Relaxed structures: In3GaP3Sb

One point defect at a time was put into In3GaP3Sb: P vacancy (next to 4 In); Sb-on-In antisite (next to 3 P and 1 Sb); In interstitial. The perfect cell has 32 atoms. Its lattice was held, and the atoms relaxed.

A neutral P vacancy (next to 4 In) in In3GaP3Sb (Pm), 32-atom cell, spin-polarized, relaxed in PBEsol (VASP):
31
Lattice="4.8444 0 6.8908 -7.2683 8.3572 0.0013 -7.2683 -8.3572 0.0013" pbc="T T T"
P -4.904 -4.11 0.856
Sb -8.77 -2.045 0.898
Sb -1.01 -1.871 0.89
P -4.891 0 0.856
Sb -1.01 1.871 0.89
Sb -8.77 2.045 0.898
P -4.904 4.11 0.856
In -4.821 -4.148 3.429
In -4.887 0 3.431
In -4.821 4.148 3.429
Ga -8.487 -2.114 3.504
Ga -1.184 -2.05 3.522
Ga -1.184 2.05 3.522
Ga -8.487 2.114 3.504
In 2.529 0 4.102
P -2.309 -4.139 4.214
P -6.195 -2.099 4.221
P -2.345 0 4.225
P -6.195 2.099 4.221
P -2.309 4.139 4.214
P 1.136 -2.121 4.303
P -9.46 0 4.347
P 1.136 2.121 4.303
In -2.409 -4.12 6.78
In -6.538 -2.002 6.784
In -2.373 0 6.775
In -6.538 2.002 6.784
In -2.409 4.12 6.78
In 1.178 -2.061 6.887
In -8.687 0 6.875
In 1.178 2.061 6.887

A neutral Sb-on-In antisite (next to 3 P and 1 Sb) in In3GaP3Sb (Pm), 32-atom cell, spin-polarized, relaxed in PBEsol (VASP):
32
Lattice="4.8444 0 6.8908 -7.2683 8.3572 0.0013 -7.2683 -8.3572 0.0013" pbc="T T T"
P -4.881 -0.004 0.813
P -4.881 4.183 0.813
Sb -8.612 2.089 0.924
P -4.802 -4.112 1.034
Sb -8.474 -2.099 1.002
Sb -1.206 -2.079 1.001
P -12.07 -0.067 1.036
Sb -1.209 2.089 0.972
In -4.833 -0.027 3.368
In -4.833 4.206 3.368
In -4.831 -4.158 3.595
Ga -8.448 -2.085 3.612
Ga -1.18 -2.094 3.611
In 2.437 -0.021 3.594
Ga -8.503 2.089 3.554
Ga -1.183 2.089 3.578
P -6.142 2.089 3.926
P -2.329 -0.001 4.201
P -2.329 4.179 4.201
P -2.289 -4.177 4.29
P 1.117 -2.129 4.305
P -6.152 -2.049 4.306
P -9.557 -0.002 4.291
P 1.117 2.089 4.299
In -2.357 -0.001 6.731
Sb -6.371 2.089 6.721
In -2.357 4.18 6.731
In -2.232 -4.177 6.834
In -6.157 -2.101 6.843
In 1.111 -2.078 6.842
In -9.5 -0.001 6.835
In 1.086 2.089 6.841

A neutral In interstitial in In3GaP3Sb (Pm), 32-atom cell, spin-polarized, relaxed in PBEsol (VASP):
33
Lattice="4.8444 0 6.8908 -7.2683 8.3572 0.0013 -7.2683 -8.3572 0.0013" pbc="T T T"
In -3.675 -2.174 0.002
In -3.599 1.974 0.008
In -10.832 -2.233 0.082
P -12.098 -0.12 0.824
P -4.775 -4.285 0.893
Sb -1.093 -1.975 0.943
P -4.779 -0.094 0.929
P -4.777 4.052 0.916
Sb -1.025 1.613 0.997
Sb -8.391 1.911 1.018
Sb -8.307 -2.443 1.166
Ga -9.7 -0.11 2.476
In 2.002 0.11 3.392
In -4.691 -4.355 3.471
In -4.801 -0.1 3.494
In -4.903 4.114 3.473
Ga -1.118 -1.954 3.6
Ga -1.314 2.044 3.6
Ga -8.401 2.36 3.618
In -8.313 -2.294 3.996
P -2.202 -3.973 4.201
P 1.149 -2.113 4.326
P -2.317 -0.019 4.312
P -6.141 1.999 4.307
P -2.475 3.953 4.344
P -5.799 -2.26 4.435
P 0.929 2.183 4.36
P -3.077 -7.083 4.537
In -9.231 -0.467 6.019
In -2.221 -4.544 6.703
In -2.23 -0.277 6.83
In -6.107 2.002 6.85
In -2.266 4.111 6.862
